CaAgGe2 (P21/m)

The starting structure is a calculated one from the Alexandria database (agm002260912).

How was it computed?
The geometry is from r2SCAN (our DFT code, 500 eV cutoff) under symmetry constraints. Values from PBEsol (our DFT code) and the machine-learned potential PET-OMat-S follow a separate relaxation.

Computing times, on virtual CPUs of a shared Intel Xeon server
Method | k-points | One run
r2SCAN (our DFT code) | 10×10×5 | 2.7 min on 2 CPUs
r2SCAN (GPAW) | 10×10×5 | not given
PBEsol (our DFT code) | 10×10×5 | 3.5 min on 1 CPU
r2SCAN+SOC (our DFT code) | 10×10×5 | 3 min on 4 CPUs
HSE06 (our DFT code) | 10×10×5 | 1.7 min on 12 CPUs
HISS (our DFT code) | 10×10×5 | 1.7 min on 12 CPUs
PET-OMat-S | n/a | under 1 s on 1 CPU
One run is the wall time to compute the 8-atom cell from scratch, at fixed geometry with those k-points, plus any analysis of its bands, orbitals and charges, which differs between methods.

The density of states is a broadened average over interpolated bands, and can be 20% or more from the value at the Fermi level itself.

Where are the atoms?
data_CaAgGe2
_symmetry_space_group_name_H-M 'P21/m'
_symmetry_Int_Tables_number 11
_cell_length_a 4.409
_cell_length_b 4.248
_cell_length_c 9.294
_cell_angle_alpha 90
_cell_angle_beta 102.68
_cell_angle_gamma 90
loop_
_atom_site_label
_atom_site_fract_x
_atom_site_fract_y
_atom_site_fract_z
Ca1 0.1289 0.75 0.2139
Ge1 0.6646 0.25 0.331
Ge2 0.6338 0.25 0.0651
Ag1 0.2416 0.25 0.4985

What does the calculation predict?
Property | r2SCAN | PBEsol | PET-OMat-S
Formation energy (eV/atom) | −0.381 | −0.400 | −0.354
Volume per atom (Å³) | 21.23 | 20.69 | 21.91
Bulk modulus (GPa) | n/a | n/a | 54
Density of states at E_F (states/eV per atom) | 0.24 | 0.25 | n/a
Highest phonon at Γ (cm⁻¹) | n/a | 243 | 227

It has no band gap in r2SCAN. It has none in HSE06 or HISS either.

What is known of its stability?
At 0 K, PBEsol finds no imaginary vibration at the zone centre.